Relaxed structures: Nb5GaSn2

One point defect at a time was put into Nb5GaSn2: Sn-on-Ga antisite; Nb vacancy (15-fold site); Sn vacancy. The perfect cell has 32 atoms. Its lattice was held, and the atoms relaxed.

Nb5GaSn2 (C2/c), relaxed in PBEsol:
{"group": "C2/c", "cell": {"a": 11.764, "b": 10.594, "c": 5.115, "beta": 115.77}, "sites": [["Ga", "4e", 0, 0.0011, 0.75], ["Nb", "4e", 0, 0.4987, 0.25], ["Nb", "8f", 0.0714, 0.2176, 0.5679], ["Nb", "8f", 0.2175, 0.0715, 0.2194], ["Sn", "8f", 0.1687, 0.3314, 0.1656]]}

A neutral Sn-on-Ga antisite in Nb5GaSn2 (C2/c), 32-atom cell, relaxed in PBEsol:
32
Lattice="-5.2968 5.2968 2.5573 5.2968 5.2968 2.5573 0 0 -10.2292" pbc="T T T"
Nb 0.77 2.366 -7.714
Sn -1.787 3.508 -7.667
Nb 2.98 4.535 -7.665
Nb 0.014 5.292 -6.395
Nb 2.925 6.065 -5.179
Nb -0.775 2.381 -5.071
Sn 1.789 3.506 -5.099
Nb -2.917 4.523 -5.139
Sn -1.788 7.082 -5.139
Nb 0.759 8.271 -5.137
Ga 0.01 10.58 -3.894
Ga 0.01 0.013 -3.778
Nb -0.013 5.297 -3.836
Sn 5.287 5.297 -3.836
Sn 1.789 7.088 -2.573
Nb -0.775 8.212 -2.601
Nb 0.759 2.323 -2.535
Sn -1.788 3.512 -2.533
Nb 2.925 4.528 -2.493
Nb -2.917 6.071 -2.533
Nb 0.014 5.302 -1.277
Nb -0.754 2.309 0.013
Sn 1.787 3.514 0.015
Nb -2.989 4.54 0.017
Nb 2.98 6.059 -0.007
Sn -1.787 7.086 -0.005
Nb 0.77 8.227 0.043
Nb -0.013 5.297 1.279
Ga 5.285 5.297 1.279
Nb -2.989 6.053 2.54
Sn 1.787 7.08 2.543
Nb -0.754 8.285 2.545

A neutral Sn-on-Ga antisite in Nb5GaSn2 (C2/c), 32-atom cell, relaxed in r2SCAN:
32
Lattice="-5.3373 5.3373 2.5767 5.3373 5.3373 2.5767 0 0 -10.3068" pbc="T T T"
Nb 0.77 2.384 -7.746
Sn -1.802 3.538 -7.688
Nb 3.005 4.574 -7.697
Ga -5.302 5.321 -6.5
Nb 0.051 5.331 -6.441
Nb 2.951 6.106 -5.253
Sn -1.801 7.135 -5.215
Nb 0.759 8.337 -5.205
Nb -0.773 2.4 -5.082
Sn 1.806 3.534 -5.102
Nb -2.941 4.564 -5.142
Nb -0.05 5.337 -3.865
Sn 5.302 5.337 -3.865
Nb -2.941 6.111 -2.588
Sn 1.806 7.141 -2.628
Nb -0.773 8.275 -2.648
Nb 0.759 2.338 -2.525
Sn -1.801 3.539 -2.515
Nb 2.951 4.568 -2.477
Nb 0.051 5.344 -1.289
Ga -5.302 5.354 -1.23
Nb -0.755 2.323 0.042
Nb -3.017 4.577 0.049
Nb 3.005 6.101 -0.033
Sn -1.802 7.137 -0.042
Nb 0.77 8.29 0.016
Sn 1.798 3.545 0.051
Nb -0.051 5.337 1.288
Ga 5.301 5.337 1.288
Nb -3.017 6.098 2.528
Sn 1.798 7.129 2.526
Nb -0.755 8.351 2.534

A neutral Nb vacancy (15-fold site) in Nb5GaSn2 (C2/c), 32-atom cell, relaxed in PBEsol:
31
Lattice="-5.2968 5.2968 2.5573 5.2968 5.2968 2.5573 0 0 -10.2292" pbc="T T T"
Ga 0.073 0.102 -8.918
Sn -1.612 3.395 -7.667
Nb 3.1 4.603 -7.652
Ga 0.034 0.074 -6.411
Nb -0.034 5.387 -6.377
Sn 1.712 3.463 -5.19
Nb -2.943 4.484 -5.133
Nb 2.916 5.993 -5.122
Sn -1.92 7.099 -5.108
Nb 0.771 8.301 -5.108
Nb -0.802 2.274 -5.01
Nb -0.023 5.293 -3.863
Nb 3.003 4.547 -2.564
Nb -2.97 6.045 -2.556
Sn 1.734 7.068 -2.565
Nb -0.792 8.373 -2.593
Nb 0.726 2.316 -2.543
Sn -1.82 3.51 -2.542
Nb -0.002 5.275 -1.266
Nb -0.762 2.278 -0.088
Nb -2.933 4.529 0.036
Nb 3.014 6.047 -0.011
Sn -1.814 7.104 -0.028
Nb 0.726 8.274 -0.014
Sn 1.754 3.477 0.078
Ga -5.253 5.28 1.268
Nb -0.032 5.364 1.278
Ga 0.035 10.557 1.283
Nb -2.941 5.99 2.537
Sn 1.783 7.101 2.548
Nb -0.782 8.293 2.582

A neutral Nb vacancy (15-fold site) in Nb5GaSn2 (C2/c), 32-atom cell, relaxed in r2SCAN:
31
Lattice="-5.3373 5.3373 2.5767 5.3373 5.3373 2.5767 0 0 -10.3068" pbc="T T T"
Ga 0.071 0.096 -8.99
Sn -1.625 3.427 -7.717
Nb 3.122 4.634 -7.707
Ga 0.028 0.072 -6.457
Nb -0.021 5.421 -6.425
Sn 1.731 3.489 -5.21
Nb -2.976 4.524 -5.165
Nb 2.94 6.037 -5.171
Sn -1.908 7.146 -5.153
Nb 0.783 8.368 -5.155
Nb -0.8 2.295 -5.037
Nb -0.021 5.326 -3.889
Nb 0.716 2.333 -2.555
Sn -1.84 3.543 -2.551
Nb 3.03 4.585 -2.579
Nb -2.995 6.091 -2.589
Sn 1.751 7.123 -2.592
Nb -0.793 8.437 -2.617
Ga -5.297 5.298 -1.284
Nb -0.001 5.324 -1.277
Nb -0.759 2.297 -0.082
Nb -2.962 4.565 0.048
Nb 3.042 6.096 -0.021
Sn -1.836 7.158 -0.031
Nb 0.723 8.332 -0.019
Sn 1.766 3.512 0.07
Ga -5.303 5.32 1.278
Nb -0.042 5.406 1.287
Nb -2.97 6.035 2.557
Sn 1.798 7.152 2.556
Nb -0.786 8.357 2.6

A neutral Sn vacancy in Nb5GaSn2 (C2/c), 32-atom cell, relaxed in PBEsol:
31
Lattice="-5.2968 5.2968 2.5573 5.2968 5.2968 2.5573 0 0 -10.2292" pbc="T T T"
Nb 0.776 2.256 -7.683
Sn -1.696 3.586 -7.708
Nb 2.879 4.692 -7.668
Nb 0.12 5.425 -6.441
Nb 3.004 6.102 -5.152
Nb 0.829 8.292 -5.161
Nb -0.755 2.323 -5.117
Sn 1.799 3.523 -5.112
Nb -2.973 4.562 -5.119
Sn -1.757 7.162 -5.119
Nb -0.013 5.301 -3.857
Ga 5.273 5.292 -3.836
Ga -0.02 10.528 -3.83
Nb -2.995 6.049 -2.581
Sn 1.798 7.079 -2.57
Nb 0.727 2.306 -2.547
Sn -1.804 3.513 -2.513
Nb 2.979 4.507 -2.541
Nb -0.75 8.244 -2.52
Nb 0.034 5.314 -1.261
Ga 5.278 5.301 -1.286
Nb -0.881 2.197 0.012
Sn 1.768 3.49 0.014
Nb -3.125 4.336 0.015
Nb 2.993 6.057 0.011
Sn -1.843 6.982 0.007
Nb 0.722 8.292 0.007
Ga 5.258 5.267 1.274
Nb 0.184 5.477 1.348
Nb -0.654 8.209 2.528
Nb -3.05 6.047 2.574

A neutral Sn vacancy in Nb5GaSn2 (C2/c), 32-atom cell, relaxed in r2SCAN:
31
Lattice="-5.3373 5.3373 2.5767 5.3373 5.3373 2.5767 0 0 -10.3068" pbc="T T T"
Sn -1.718 3.606 -7.783
Nb 0.778 2.269 -7.738
Nb 2.904 4.728 -7.721
Nb 0.109 5.448 -6.499
Nb -0.761 2.34 -5.163
Nb -2.997 4.597 -5.163
Nb 3.03 6.138 -5.183
Sn -1.772 7.21 -5.158
Nb 0.824 8.36 -5.192
Sn 1.812 3.547 -5.147
Nb -0.013 5.341 -3.89
Ga 5.316 5.332 -3.864
Ga -0.021 10.613 -3.857
Nb 0.732 2.317 -2.563
Nb 3.002 4.55 -2.558
Nb -3.02 6.09 -2.6
Sn 1.807 7.131 -2.585
Sn -1.813 3.541 -2.533
Nb -0.752 8.313 -2.541
Ga 5.317 5.343 -1.298
Nb 0.036 5.358 -1.264
Nb -0.874 2.212 0.005
Sn 1.781 3.521 0.018
Nb -3.15 4.39 0.009
Nb 3.023 6.1 0.008
Sn -1.851 7.043 0.007
Nb 0.728 8.362 0.004
Ga 5.297 5.302 1.283
Nb 0.192 5.53 1.373
Nb -3.08 6.092 2.59
Nb -0.653 8.271 2.55
